Crystal record: Co2PAsSe6 (Cm)

Co2PAsSe6 was derived from Ni2PAsSe6 (Cm; itself made from NiPS3 by substitution) by replacing Ni by Co.

Method
We optimised the atoms and lattice with plane-wave rev-vdW-DF2 in VASP, keeping the symmetry.

Computing times, on virtual CPUs of a shared server
Method | k-points | One run
rev-vdW-DF2 (VASP) | 7×7×6 | 2.7 min on 8 CPUs
TPSS (VASP) | 7×7×6 | 9.7 min on 6 CPUs
One run is the wall time to compute the 10-atom cell from scratch, at fixed geometry with those k-points, plus any analysis of its bands, orbitals and charges, which differs between methods.

The properties listed below are for a state with no moment on Co. The formation energy's elemental references include orthorhombic P.

Structure
The crystal is monoclinic (Cm). Its primitive cell in extended XYZ format, in Å:
10
Lattice="-6.2185 -0.0002 -0.0053 3.1034 -5.3888 -0.0053 0.9042 1.5642 6.2538" pbc="T T T"
P -2.201 -3.808 5.447
Co 0.903 -2.034 6.119
Co -2.214 -0.232 6.119
As -0.001 -0.002 1.597
Se -0.029 -3.822 4.737
Se 1.292 -2.266 1.308
Se -1.806 -3.124 1.313
Se -0.189 -0.327 4.783
Se -3.297 -1.932 4.737
Se -2.608 -0.011 1.308

Co has 6 Se at 2.35 to 2.44 Å; As has 1 P at 2.39 and 3 Se at 2.62 to 2.63 Å.

Properties
Property | rev-vdW-DF2
Formation energy (eV/atom) | −0.211
Volume per atom (Å³) | 20.95

It has no band gap in rev-vdW-DF2.